Zr2NbB6 (P6/mmm)

Zr2NbB6 was derived from Zr2MoB6 (P6/mmm) by replacing Mo by Nb.

We optimised the atoms and lattice with plane-wave PBEsol in our DFT code, keeping the symmetry. For comparison we relaxed it with MS1 (VASP).

Computing times, on virtual CPUs of a shared AMD EPYC server
Method | k-points | One run
PBEsol (our DFT code) | 7×7×10 | 17 s on 1 CPU
r2SCAN (our DFT code) | 7×7×10 | 20 s on 1 CPU
MS1 (VASP) | 7×7×10 | not given
HSE06 (our DFT code) | 7×7×10 | 25 s on 4 CPUs
PBEsol+DMFT (w2dynamics) | 16×12×12 | not given
One run is the wall time to compute the 9-atom cell from scratch, at fixed geometry with those k-points, plus any analysis of its bands, orbitals and charges, which differs between methods. DMFT's k-points and times are for primitive cells, which can have fewer atoms, and one run covers its bands and all the iterations of its loop.

The resistivity is only the part that phonons cause in a perfect, ordered crystal, by the Boltzmann equation with harmonic phonons and no thermal expansion. In tests, half of 74 compounds measured 1.1 to 2 times r2SCAN's value, or 1.2 to 2.1 times PBEsol's, in part from their defects. A quarter measured more, carbides often several times as much, and a few about a third less than was computed. The mean over directions is the inverse of the mean conductivity, and is near a polycrystal's value. MS1 is a meta-GGA “made simple”, with one fitted parameter.

Property | Method and value
Formation energy (eV/atom) | PBEsol gives −0.983, MS1 gives −0.894
Volume per atom (Å³) | PBEsol gives 9.72, MS1 gives 9.86
Resistivity from phonons at 300 K (mean over directions), in μΩ cm | PBEsol gives 6.19
Bulk modulus (GPa) | PBEsol gives 266

It has no band gap in PBEsol, and the states at the Fermi level are mainly Zr d and Nb d. It has none in HSE06 either. Dynamical mean-field theory (PBEsol+DMFT in w2dynamics; U = 3 eV and J = 0.48 eV on Nb d) describes the paramagnet at 600 K. Such results depend on U and J. The paramagnet is a Fermi liquid. It has a mass enhancement of 1.0 and no large unscreened d moment.

At 0 K, PBEsol finds no imaginary vibration in a supercell of 144 atoms, though r2SCAN in our DFT code finds an imaginary vibration in a supercell of 144 atoms, which may only come from too few k-points.

The crystal is hexagonal (P6/mmm). Its primitive cell in JSON:
{"lattice_angstrom": [[5.4273, 0.0, 0.0], [-2.7136, 4.7001, 0.0], [0.0, 0.0, 3.4298]], "species": ["B", "B", "B", "B", "B", "B", "Zr", "Zr", "Nb"], "fractional": [[0.3306, 0.0, 0.5], [0.6694, 0.0, 0.5], [0.3306, 0.3306, 0.5], [0.6694, 0.6694, 0.5], [0.0, 0.3306, 0.5], [0.0, 0.6694, 0.5], [0.3333, 0.6667, 0.0], [0.6667, 0.3333, 0.0], [0.0, 0.0, 0.0]]}